Relaxed structures: MgSc3Pd2

In MgSc3Pd2, every Pd atom was replaced by Ag or Pt. Each began in the structure of MgSc3Pd2, and the atoms and the lattice relaxed within its symmetry.

MgSc3Pd2 (P4/mmm), relaxed in optB88-vdW (VASP):
{"group": "P4/mmm", "cell": {"a": 3.386, "c": 10.129}, "sites": [["Mg", "1d", 0.5, 0.5, 0.5], ["Pd", "2h", 0.5, 0.5, 0.1596], ["Sc", "1a", 0, 0, 0], ["Sc", "2g", 0, 0, 0.3107]]}

MgSc3Pd2 (P4/mmm), relaxed in r2SCAN+SOC (our DFT code):
{"group": "P4/mmm", "cell": {"a": 3.37, "c": 10.326}, "sites": [["Mg", "1d", 0.5, 0.5, 0.5], ["Pd", "2h", 0.5, 0.5, 0.1573], ["Sc", "1a", 0, 0, 0], ["Sc", "2g", 0, 0, 0.3055]]}

MgSc3Pd2 (P4/mmm), relaxed in MS1 (VASP):
{"group": "P4/mmm", "cell": {"a": 3.397, "c": 10.203}, "sites": [["Mg", "1d", 0.5, 0.5, 0.5], ["Pd", "2h", 0.5, 0.5, 0.1588], ["Sc", "1a", 0, 0, 0], ["Sc", "2g", 0, 0, 0.3093]]}

MgSc3Pd2 (P4/mmm), relaxed in HISS (our DFT code):
{"group": "P4/mmm", "cell": {"a": 3.384, "c": 10.305}, "sites": [["Mg", "1d", 0.5, 0.5, 0.5], ["Pd", "2h", 0.5, 0.5, 0.1581], ["Sc", "1a", 0, 0, 0], ["Sc", "2g", 0, 0, 0.306]]}

MgSc3Pd2 (P4/mmm), relaxed in HSE06 (our DFT code):
{"group": "P4/mmm", "cell": {"a": 3.38, "c": 10.318}, "sites": [["Mg", "1d", 0.5, 0.5, 0.5], ["Pd", "2h", 0.5, 0.5, 0.1581], ["Sc", "1a", 0, 0, 0], ["Sc", "2g", 0, 0, 0.3054]]}

MgSc3Pt2 (P4/mmm), relaxed in optB88-vdW (VASP):
{"group": "P4/mmm", "cell": {"a": 3.402, "c": 9.939}, "sites": [["Mg", "1d", 0.5, 0.5, 0.5], ["Pt", "2h", 0.5, 0.5, 0.1614], ["Sc", "1a", 0, 0, 0], ["Sc", "2g", 0, 0, 0.3113]]}

MgSc3Pt2 (P4/mmm), relaxed in r2SCAN+SOC (our DFT code):
{"group": "P4/mmm", "cell": {"a": 3.39, "c": 10.016}, "sites": [["Mg", "1d", 0.5, 0.5, 0.5], ["Pt", "2h", 0.5, 0.5, 0.159], ["Sc", "1a", 0, 0, 0], ["Sc", "2g", 0, 0, 0.3074]]}

MgSc3Pt2 (P4/mmm), relaxed in MS1 (VASP):
{"group": "P4/mmm", "cell": {"a": 3.393, "c": 10.043}, "sites": [["Mg", "1d", 0.5, 0.5, 0.5], ["Pt", "2h", 0.5, 0.5, 0.1592], ["Sc", "1a", 0, 0, 0], ["Sc", "2g", 0, 0, 0.3092]]}

MgSc3Pt2 (P4/mmm), relaxed in HISS (our DFT code):
{"group": "P4/mmm", "cell": {"a": 3.375, "c": 10.115}, "sites": [["Mg", "1d", 0.5, 0.5, 0.5], ["Pt", "2h", 0.5, 0.5, 0.1579], ["Sc", "1a", 0, 0, 0], ["Sc", "2g", 0, 0, 0.3075]]}

MgSc3Pt2 (P4/mmm), relaxed in HSE06 (our DFT code):
{"group": "P4/mmm", "cell": {"a": 3.377, "c": 10.133}, "sites": [["Mg", "1d", 0.5, 0.5, 0.5], ["Pt", "2h", 0.5, 0.5, 0.1583], ["Sc", "1a", 0, 0, 0], ["Sc", "2g", 0, 0, 0.307]]}

MgSc3Ag2 (P4/mmm), held on the lattice of MgSc3Pd2, relaxed in r2SCAN (our DFT code):
{"group": "P4/mmm", "cell": {"a": 3.374, "c": 10.29}, "sites": [["Ag", "2h", 0.5, 0.5, 0.1661], ["Mg", "1d", 0.5, 0.5, 0.5], ["Sc", "1a", 0, 0, 0], ["Sc", "2g", 0, 0, 0.3216]]}

MgSc3Ag2 (P4/mmm), held on the lattice of MgSc3Pd2, relaxed in PBEsol (our DFT code):
{"group": "P4/mmm", "cell": {"a": 3.352, "c": 10.137}, "sites": [["Ag", "2h", 0.5, 0.5, 0.1654], ["Mg", "1d", 0.5, 0.5, 0.5], ["Sc", "1a", 0, 0, 0], ["Sc", "2g", 0, 0, 0.3231]]}

MgSc3Ag2 (P4/mmm), held on the lattice of MgSc3Pd2, relaxed in r2SCAN+SOC (our DFT code):
{"group": "P4/mmm", "cell": {"a": 3.37, "c": 10.329}, "sites": [["Ag", "2h", 0.5, 0.5, 0.1661], ["Mg", "1d", 0.5, 0.5, 0.5], ["Sc", "1a", 0, 0, 0], ["Sc", "2g", 0, 0, 0.3214]]}

MgSc3Ag2 (P4/mmm), held on the lattice of MgSc3Pd2, relaxed in MS1 (VASP):
{"group": "P4/mmm", "cell": {"a": 3.398, "c": 10.202}, "sites": [["Ag", "2h", 0.5, 0.5, 0.1651], ["Mg", "1d", 0.5, 0.5, 0.5], ["Sc", "1a", 0, 0, 0], ["Sc", "2g", 0, 0, 0.3211]]}

MgSc3Ag2 (P4/mmm), held on the lattice of MgSc3Pd2, relaxed in HSE06 (our DFT code):
{"group": "P4/mmm", "cell": {"a": 3.381, "c": 10.315}, "sites": [["Ag", "2h", 0.5, 0.5, 0.1658], ["Mg", "1d", 0.5, 0.5, 0.5], ["Sc", "1a", 0, 0, 0], ["Sc", "2g", 0, 0, 0.3205]]}
